Relaxed structures: TaN

In TaN, one Ta atom in 18 (3-fold site) was replaced by Ca or Ag. All runs used one cell of 36 atoms, in which the atoms and the lattice relaxed.

TaN (P-62m), relaxed in HSE06:
{"group": "P-62m", "cell": {"a": 5.183, "c": 2.903}, "sites": [["N", "3f", 0, 0.3932, 0], ["Ta", "1a", 0, 0, 0], ["Ta", "2d", "1/3", "2/3", 0.5]]}

Ca substituting for Ta (3-fold site) in TaN (P-62m), 1 in 18, relaxed in r2SCAN:
{"group": "R3m", "cell": {"a": 9.049, "c": 17.483}, "sites": [["Ca", "3a", 0, 0, 0.9999], ["N", "9b", 0.0535, 0.5267, 0.6666], ["N", "9b", 0.0702, 0.5351, 0.3333], ["N", "9b", 0.0716, 0.5358, 0], ["N", "9b", 0.0731, 0.5366, 0.1665], ["N", "9b", 0.0733, 0.5366, 0.8334], ["N", "9b", 0.0736, 0.5368, 0.5002], ["Ta", "3a", 0, 0, 0.1711], ["Ta", "3a", 0, 0, 0.3331], ["Ta", "3a", 0, 0, 0.5001], ["Ta", "3a", 0, 0, 0.6667], ["Ta", "3a", 0, 0, 0.8286], ["Ta", "18c", 0.0002, 0.3324, 0.2502], ["Ta", "18c", 0.0019, 0.335, 0.0832]]}

Ca substituting for Ta (3-fold site) in TaN (P-62m), 1 in 18, relaxed in PBEsol:
{"group": "R3m", "cell": {"a": 9.008, "c": 17.401}, "sites": [["Ca", "3a", 0, 0, 0.9999], ["N", "9b", 0.0534, 0.5267, 0.6666], ["N", "9b", 0.0694, 0.5347, 0.3334], ["N", "9b", 0.0709, 0.5355, 0], ["N", "9b", 0.0723, 0.5362, 0.1666], ["N", "9b", 0.0725, 0.5363, 0.8334], ["N", "9b", 0.0727, 0.5364, 0.5001], ["Ta", "3a", 0, 0, 0.1709], ["Ta", "3a", 0, 0, 0.3331], ["Ta", "3a", 0, 0, 0.5001], ["Ta", "3a", 0, 0, 0.6667], ["Ta", "3a", 0, 0, 0.8288], ["Ta", "18c", 0.0002, 0.3323, 0.2501], ["Ta", "18c", 0.0019, 0.335, 0.0832]]}

Ca substituting for Ta (3-fold site) in TaN (P-62m), 1 in 18, relaxed in HSE06:
{"group": "R3m", "cell": {"a": 9.019, "c": 17.444}, "sites": [["Ca", "3a", 0, 0, 0.9999], ["N", "9b", 0.0535, 0.5267, 0.6666], ["N", "9b", 0.0699, 0.535, 0.3334], ["N", "9b", 0.0714, 0.5357, 0], ["N", "9b", 0.0727, 0.5363, 0.1665], ["N", "9b", 0.073, 0.5365, 0.8335], ["N", "9b", 0.0732, 0.5366, 0.5001], ["Ta", "3a", 0, 0, 0.1709], ["Ta", "3a", 0, 0, 0.3331], ["Ta", "3a", 0, 0, 0.5], ["Ta", "3a", 0, 0, 0.6667], ["Ta", "3a", 0, 0, 0.8288], ["Ta", "18c", 0.0003, 0.3323, 0.2502], ["Ta", "18c", 0.0019, 0.335, 0.0832]]}

Ag substituting for Ta (3-fold site) in TaN (P-62m), 1 in 18, relaxed in r2SCAN:
{"group": "R3m", "cell": {"a": 9.047, "c": 17.407}, "sites": [["Ag", "3a", 0, 0, 0.9984], ["N", "9b", 0.0551, 0.5275, 0.6668], ["N", "9b", 0.071, 0.5355, 0.3334], ["N", "9b", 0.0716, 0.5358, 0.9999], ["N", "9b", 0.0726, 0.5363, 0.1661], ["N", "9b", 0.0728, 0.5364, 0.8326], ["N", "9b", 0.0737, 0.5368, 0.5017], ["Ta", "3a", 0, 0, 0.1684], ["Ta", "3a", 0, 0, 0.3322], ["Ta", "3a", 0, 0, 0.5002], ["Ta", "3a", 0, 0, 0.6672], ["Ta", "3a", 0, 0, 0.8308], ["Ta", "18c", 0.0004, 0.3346, 0.9167], ["Ta", "18c", 0.0005, 0.3327, 0.4168]]}

Ag substituting for Ta (3-fold site) in TaN (P-62m), 1 in 18, relaxed in PBEsol:
{"group": "R3m", "cell": {"a": 9.005, "c": 17.331}, "sites": [["Ag", "3a", 0, 0, 0.9987], ["N", "9b", 0.0558, 0.5279, 0.6668], ["N", "9b", 0.0704, 0.5352, 0.3334], ["N", "9b", 0.071, 0.5355, 0.9999], ["N", "9b", 0.0719, 0.536, 0.1661], ["N", "9b", 0.0721, 0.536, 0.8327], ["N", "9b", 0.0728, 0.5364, 0.5015], ["Ta", "3a", 0, 0, 0.1683], ["Ta", "3a", 0, 0, 0.3323], ["Ta", "3a", 0, 0, 0.5001], ["Ta", "3a", 0, 0, 0.6671], ["Ta", "3a", 0, 0, 0.831], ["Ta", "18c", 0.0005, 0.3327, 0.4168], ["Ta", "18c", 0.0005, 0.3345, 0.9167]]}

Ag substituting for Ta (3-fold site) in TaN (P-62m), 1 in 18, relaxed in HSE06:
{"group": "R3m", "cell": {"a": 9.018, "c": 17.363}, "sites": [["Ag", "3a", 0, 0, 0.9988], ["N", "9b", 0.0549, 0.5274, 0.6668], ["N", "9b", 0.0706, 0.5353, 0.3334], ["N", "9b", 0.0712, 0.5356, 0.9999], ["N", "9b", 0.0722, 0.5361, 0.1661], ["N", "9b", 0.0724, 0.5362, 0.8326], ["N", "9b", 0.0732, 0.5366, 0.5017], ["Ta", "3a", 0, 0, 0.1682], ["Ta", "3a", 0, 0, 0.3322], ["Ta", "3a", 0, 0, 0.5001], ["Ta", "3a", 0, 0, 0.6672], ["Ta", "3a", 0, 0, 0.8311], ["Ta", "18c", 0.0005, 0.3347, 0.9167], ["Ta", "18c", 0.0005, 0.3327, 0.4168]]}
